Tetragonal LaCoBC from first principles

The starting structure is a calculated one from the Alexandria database (agm002255161).

How was it computed?
PBEsol: plane-wave DFT (our DFT code), gave the structure
HSE06: hybrid DFT (our DFT code), at the PBEsol geometry
PET-OMat-S: machine-learned potential, relaxed for itself
TM: meta-GGA DFT (VASP), at the PBEsol geometry

Computing times, on virtual CPUs of a shared AMD EPYC server
Method | k-points | One run
PBEsol (our DFT code) | 10×10×5 | 56 s on 1 CPU
TM (VASP) | 10×10×5 | not given
r2SCAN (VASP) | 10×10×5 | not given
HSE06 (our DFT code) | 10×10×5 | 2 min on 12 CPUs
HISS (our DFT code) | 10×10×5 | 1.9 min on 12 CPUs
PET-OMat-S | n/a | under 1 s on 1 CPU
PBEsol+DMFT (w2dynamics) | 10×10×4 | not given
One run is the wall time to compute the 8-atom cell from scratch, at fixed geometry with those k-points, plus any analysis of its bands, orbitals and charges, which differs between methods. DMFT's k-points and times are for primitive cells, which can have fewer atoms, and one run covers its bands and all the iterations of its loop.

The formation energy's elemental references include diamond-cubic C. HSE06 tends to make a metal's bands too wide and its moments too large, so a GGA is often nearer to measurement. TM is Tao and Mo's meta-GGA, which comes from an expansion of the density matrix. The density of states is a broadened average over interpolated bands, and can be 20% or more from the value at the Fermi level itself. Bulk LaCoBC was computed with parallel spins. At its relaxed geometry under PBEsol, the lower of two antiparallel starts ends within 15 meV per magnetic atom, so the true order is left open. A review of the runs doubts the spin moment per atom, density of states and formation energy from HSE06 (our DFT code) and HISS (our DFT code), as the run may have ended in a false, metastable or unconverged electronic or spin state.

Where are the atoms?
The crystal is tetragonal (P4/nmm). Its primitive cell in extended XYZ format, in Å:
8
Lattice="3.7159 0 0 0 3.7159 0 0 0 7.6636" pbc="T T T"
B 1.858 0 6.639
B 0 1.858 1.025
C 1.858 0 5.118
C 0 1.858 2.545
Co 0 0 0
Co 1.858 1.858 0
La 1.858 0 2.454
La 0 1.858 5.209

What does the calculation predict?
Formation energy (eV/atom): PBEsol gives −0.211, PET-OMat-S gives −0.234
Spin moment per atom (μB): PBEsol gives 0.11, HSE06 gives 0.28, TM gives 0.14
Volume per atom (Å³): PBEsol gives 13.23, PET-OMat-S gives 13.69
Bulk modulus (GPa): PBEsol gives 139, PET-OMat-S gives 124
Density of states at E_F (states/eV per atom): PBEsol gives 0.96, HSE06 gives 0.35, TM gives 0.85
Shear modulus (GPa): PBEsol gives 53, PET-OMat-S gives 51

It has no band gap in PBEsol. It has none in HSE06 or HISS either. Dynamical mean-field theory (PBEsol+DMFT in w2dynamics; U = 7.3 eV and J = 0.88 eV on Co d; no 4f states) describes the paramagnet at 600 K. Such results depend on U and J. The paramagnet is a Fermi liquid. It has a mass enhancement of 1.7 and no large unscreened d moment.

What is known of its stability?
At 0 K, PBEsol finds no imaginary vibration at the zone centre.